Relaxed structures: BaFe2PAs

Films of BaFe2PAs with (100) faces were cut to different thicknesses. Each has the bulk's composition, and bare surfaces. The in-plane lattice was held at the bulk's, and all atoms relaxed.

The (100) surface of BaFe2PAs (I4mm), 3.9 Å film, relaxed in PBE (VASP) (doubtful):
10
Lattice="12.558 0 0 0 3.888 0 0 0 14.944" pbc="T T F"
As 2.448 1.944 5.851
P 10.006 1.944 6.306
Fe 3.406 0 6.541
Fe 9.226 0 6.854
Ba 0.031 0 7.359
Ba 6.31 1.944 7.585
Fe 2.947 1.944 8.09
Fe 9.685 1.944 8.403
P 3.727 0 8.638
As 8.727 0 9.093

The (100) surface of BaFe2PAs (I4mm), 5.8 Å film, relaxed in PBE (VASP) (doubtful):
15
Lattice="12.558 0 0 0 3.888 0 0 0 16.888" pbc="T T F"
Ba 6.168 1.944 6.292
As 2.225 1.944 6.412
Fe 3.381 0 6.635
P 10.296 1.944 6.559
Fe 9.399 0 6.72
P 4.472 0 8.444
As 7.887 0 8.444
Ba 12.542 0 8.444
Fe 3.409 1.944 8.444
Fe 9.216 1.944 8.444
Fe 9.399 0 10.168
Fe 3.381 0 10.253
P 10.296 1.944 10.329
As 2.225 1.944 10.476
Ba 6.168 1.944 10.596

The (100) surface of BaFe2PAs (I4mm), 7.8 Å film, relaxed in PBE (VASP) (doubtful):
20
Lattice="12.558 0 0 0 3.888 0 0 0 18.832" pbc="T T F"
As 2.454 1.944 6.344
P 10.038 1.944 6.431
Ba 6.236 1.944 6.482
Fe 9.147 0 6.713
Fe 3.547 0 6.781
Ba 12.492 0 7.809
Fe 3.396 1.944 8.527
Fe 9.309 1.944 8.484
P 4.454 0 8.712
As 7.996 0 8.712
As 1.717 1.944 10.12
P 10.733 1.944 10.12
Fe 3.03 0 10.348
Fe 9.675 0 10.305
Ba 6.213 1.944 11.023
Fe 2.868 1.944 12.119
Fe 9.826 1.944 12.051
Ba 12.515 0 12.35
P 3.759 0 12.401
As 8.733 0 12.488
